Relaxed structures: MgSc5Zn4

Films of MgSc5Zn4 were cut with (110) or (101) faces. Each has the bulk's composition, and bare surfaces. Indices refer to the conventional cell of the ordered crystal (P4/mmm). The in-plane lattice was held at the bulk's, and all atoms relaxed.

MgSc5Zn4 (P4/mmm), relaxed in r2SCAN+D3(BJ)-ATM:
{"group": "P4/mmm", "cell": {"a": 3.328, "c": 17.308}, "sites": [["Mg", "1d", 0.5, 0.5, 0.5], ["Sc", "1a", 0, 0, 0], ["Sc", "2g", 0, 0, 0.191], ["Sc", "2g", 0, 0, 0.3791], ["Zn", "2h", 0.5, 0.5, 0.096], ["Zn", "2h", 0.5, 0.5, 0.2864]]}

The (110) surface of MgSc5Zn4 (P4/mmm), 9.3 Å film, relaxed in r2SCAN:
40
Lattice="17.4591 0 0 0 4.7242 0 0 0 19.9967" pbc="T T F"
Sc 3.309 2.362 6.388
Sc 14.15 2.362 6.388
Zn 1.589 0 6.537
Zn 5.003 0 6.51
Zn 12.456 0 6.51
Zn 15.87 0 6.537
Sc 0 2.362 6.456
Sc 6.564 2.362 6.56
Sc 10.896 2.362 6.56
Mg 8.73 0 6.683
Sc 3.269 0 8.818
Sc 14.19 0 8.818
Zn 1.697 2.362 8.755
Zn 4.858 2.362 8.812
Mg 8.73 2.362 8.816
Zn 12.601 2.362 8.812
Zn 15.762 2.362 8.755
Sc 0 0 8.897
Sc 6.531 0 8.858
Sc 10.928 0 8.858
Sc 0 2.362 11.1
Sc 6.531 2.362 11.138
Sc 10.928 2.362 11.138
Zn 1.697 0 11.242
Zn 4.858 0 11.185
Mg 8.73 0 11.18
Zn 12.601 0 11.185
Zn 15.762 0 11.242
Sc 3.269 2.362 11.178
Sc 14.19 2.362 11.178
Mg 8.73 2.362 13.313
Sc 6.564 0 13.436
Sc 10.896 0 13.436
Sc 0 0 13.54
Zn 1.589 2.362 13.46
Zn 5.003 2.362 13.487
Zn 12.456 2.362 13.487
Zn 15.87 2.362 13.46
Sc 3.309 0 13.609
Sc 14.15 0 13.609

The (110) surface of MgSc5Zn4 (P4/mmm), 9.3 Å film, relaxed in PBEsol:
40
Lattice="17.3626 0 0 0 4.6739 0 0 0 19.9967" pbc="T T F"
Sc 3.277 2.337 6.435
Sc 14.086 2.337 6.435
Sc 0 2.337 6.464
Zn 1.596 0 6.581
Zn 4.941 0 6.568
Zn 12.421 0 6.568
Zn 15.766 0 6.581
Sc 6.511 2.337 6.589
Sc 10.852 2.337 6.589
Mg 8.681 0 6.667
Sc 3.243 0 8.849
Sc 14.119 0 8.849
Zn 1.664 2.337 8.758
Zn 4.838 2.337 8.821
Mg 8.681 2.337 8.823
Zn 12.525 2.337 8.821
Zn 15.699 2.337 8.758
Sc 0 0 8.9
Sc 6.5 0 8.862
Sc 10.863 0 8.862
Sc 0 2.337 11.097
Sc 3.243 2.337 11.148
Sc 6.5 2.337 11.135
Sc 10.863 2.337 11.135
Sc 14.119 2.337 11.148
Zn 1.664 0 11.239
Zn 4.838 0 11.176
Mg 8.681 0 11.174
Zn 12.525 0 11.176
Zn 15.699 0 11.239
Mg 8.681 2.337 13.33
Sc 6.511 0 13.408
Sc 10.852 0 13.408
Zn 1.596 2.337 13.416
Zn 4.941 2.337 13.429
Zn 12.421 2.337 13.429
Zn 15.766 2.337 13.416
Sc 0 0 13.533
Sc 3.277 0 13.562
Sc 14.086 0 13.562

The (110) surface of MgSc5Zn4 (P4/mmm), 9.3 Å film, relaxed in r2SCAN+D3(BJ)-ATM:
40
Lattice="17.3303 0 0 0 4.7028 0 0 0 19.9967" pbc="T T F"
Sc 3.29 2.351 6.394
Sc 14.04 2.351 6.394
Zn 4.974 0 6.525
Zn 12.356 0 6.525
Sc 0 2.351 6.454
Sc 6.53 2.351 6.548
Sc 10.8 2.351 6.548
Zn 1.585 0 6.554
Zn 15.746 0 6.554
Mg 8.665 0 6.66
Sc 3.255 0 8.831
Sc 14.075 0 8.831
Zn 1.684 2.351 8.755
Zn 4.847 2.351 8.812
Mg 8.665 2.351 8.81
Zn 12.484 2.351 8.812
Zn 15.647 2.351 8.755
Sc 0 0 8.904
Sc 6.508 0 8.859
Sc 10.822 0 8.859
Sc 0 2.351 11.093
Sc 6.508 2.351 11.138
Sc 10.822 2.351 11.138
Zn 1.684 0 11.242
Zn 4.847 0 11.184
Mg 8.665 0 11.187
Zn 12.484 0 11.184
Zn 15.647 0 11.242
Sc 3.255 2.351 11.166
Sc 14.075 2.351 11.166
Mg 8.665 2.351 13.337
Sc 6.53 0 13.448
Sc 10.8 0 13.448
Zn 1.585 2.351 13.443
Zn 15.746 2.351 13.443
Sc 0 0 13.543
Zn 4.974 2.351 13.472
Zn 12.356 2.351 13.472
Sc 3.29 0 13.603
Sc 14.04 0 13.603

The (101) surface of MgSc5Zn4 (P4/mmm), 9.7 Å film, relaxed in r2SCAN:
30
Lattice="17.7757 0 0 0 3.3405 0 0 0 22.1044" pbc="T T F"
Sc 10.693 0 6.521
Zn 1.775 1.67 6.679
Sc 13.892 0 7.239
Zn 4.631 1.67 7.258
Mg 7.972 1.67 7.313
Sc 17.345 0 7.767
Zn 11.885 1.67 8.451
Sc 2.789 0 8.616
Zn 15.341 1.67 8.971
Sc 5.957 0 9.135
Sc 9.787 0 9.514
Zn 0.709 1.67 9.777
Sc 13.285 0 10.319
Zn 4.182 1.67 10.688
Sc 16.548 0 11.052
Mg 7.66 1.67 11.052
Zn 11.138 1.67 11.416
Sc 2.035 0 11.786
Zn 14.611 1.67 12.327
Sc 5.532 0 12.59
Sc 9.363 0 12.969
Zn 17.755 1.67 13.134
Sc 12.531 0 13.488
Zn 3.434 1.67 13.653
Sc 15.75 0 14.338
Mg 7.348 1.67 14.791
Zn 10.688 1.67 14.846
Sc 1.427 0 14.866
Zn 13.545 1.67 15.425
Sc 4.627 0 15.584

The (101) surface of MgSc5Zn4 (P4/mmm), 9.7 Å film, relaxed in PBEsol:
30
Lattice="17.6743 0 0 0 3.305 0 0 0 22.1044" pbc="T T F"
Sc 10.639 0 6.57
Zn 1.759 1.652 6.734
Sc 13.819 0 7.277
Zn 4.603 1.652 7.286
Mg 7.919 1.652 7.351
Sc 17.24 0 7.8
Zn 11.823 1.652 8.485
Sc 2.776 0 8.671
Zn 15.248 1.652 9.014
Sc 5.916 0 9.155
Sc 9.724 0 9.516
Zn 0.7 1.652 9.793
Sc 13.213 0 10.328
Zn 4.161 1.652 10.706
Sc 16.453 0 11.052
Mg 7.616 1.652 11.052
Zn 11.072 1.652 11.398
Sc 2.019 0 11.776
Zn 14.533 1.652 12.312
Sc 5.509 0 12.589
Sc 9.317 0 12.949
Zn 17.659 1.652 13.09
Sc 12.456 0 13.433
Zn 3.409 1.652 13.62
Sc 15.667 0 14.304
Sc 1.414 0 14.828
Mg 7.314 1.652 14.753
Zn 10.629 1.652 14.819
Zn 13.473 1.652 15.37
Sc 4.594 0 15.534

The (101) surface of MgSc5Zn4 (P4/mmm), 9.7 Å film, relaxed in r2SCAN+D3(BJ)-ATM:
30
Lattice="17.6464 0 0 0 3.3254 0 0 0 22.1044" pbc="T T F"
Sc 10.617 0 6.521
Zn 1.777 1.663 6.694
Sc 13.794 0 7.244
Zn 4.612 1.663 7.263
Mg 7.895 1.663 7.298
Sc 17.222 0 7.77
Zn 11.792 1.663 8.467
Sc 2.78 0 8.638
Zn 15.231 1.663 8.985
Sc 5.927 0 9.144
Sc 9.693 0 9.501
Zn 0.705 1.663 9.783
Sc 13.184 0 10.321
Zn 4.17 1.663 10.706
Sc 16.427 0 11.052
Mg 7.604 1.663 11.052
Zn 11.038 1.663 11.398
Sc 2.025 0 11.783
Zn 14.504 1.663 12.321
Sc 5.515 0 12.603
Sc 9.281 0 12.961
Zn 17.624 1.663 13.119
Sc 12.428 0 13.466
Zn 3.416 1.663 13.637
Sc 15.633 0 14.334
Mg 7.313 1.663 14.806
Zn 10.596 1.663 14.841
Sc 1.414 0 14.86
Zn 13.431 1.663 15.41
Sc 4.591 0 15.583
